NaTlSe2 (P-6m2)

The starting structure is a calculated one from the Open Quantum Materials Database.

PBEsol: plane-wave DFT (Quantum ESPRESSO), gave the structure
MACE-MPA-0: machine-learned potential, relaxed for itself
r2SCAN: meta-GGA DFT (VASP), relaxed for itself
r2SCAN-L: meta-GGA DFT (VASP), relaxed for itself

Computing times, on virtual CPUs of a shared Intel Xeon server
Method | k-points | One run
PBEsol (Quantum ESPRESSO) | 9×9×6 | 2.9 min on 1 CPU
r2SCAN (VASP) | 9×9×6 | not given
r2SCAN-L (VASP) | 9×9×6 | not given
HSE06 (VASP) | 4×4×3 | not given
MACE-MPA-0 | n/a | under 1 s on 1 CPU
One run is the wall time to compute the 4-atom cell from scratch, at fixed geometry with those k-points, plus any analysis of its bands, orbitals and charges, which differs between methods. Semilocal runs correct the energies, forces and stresses of HSE06 (VASP) for a coarse k-mesh, and a single run's time leaves them out.

r2SCAN-L is an orbital-free form of r2SCAN, which takes the density's Laplacian in place of the kinetic energy density.

The crystal is hexagonal (P-6m2). Its primitive cell in POSCAR format:
NaTlSe2
1.0
4.6703 0 0
-2.3351 4.0446 0
0 0 5.9168
Na Se Tl
1 2 1
Direct
0 0 0
0.6667 0.3333 0.2113
0.6667 0.3333 0.7887
0.3333 0.6667 0.5

Na has 6 Se at 2.97 Å; Tl has 6 Se at 3.19 Å.

Formation energy (eV/atom): PBEsol gives −0.520, MACE-MPA-0 gives −0.562, r2SCAN gives −0.664, r2SCAN-L gives −0.652
Volume per atom (Å³): PBEsol gives 27.94, MACE-MPA-0 gives 30.79, r2SCAN gives 29.24, r2SCAN-L gives 29.58
Bulk modulus (GPa): PBEsol gives 28, MACE-MPA-0 gives 22
Shear modulus (GPa): PBEsol gives 10, MACE-MPA-0 gives 7
Debye temperature from elasticity (K): PBEsol gives 144, MACE-MPA-0 gives 127
Highest TO phonon at Γ (cm⁻¹): PBEsol gives 197, MACE-MPA-0 gives 192

At 0 K, PBEsol finds no imaginary vibration at the zone centre.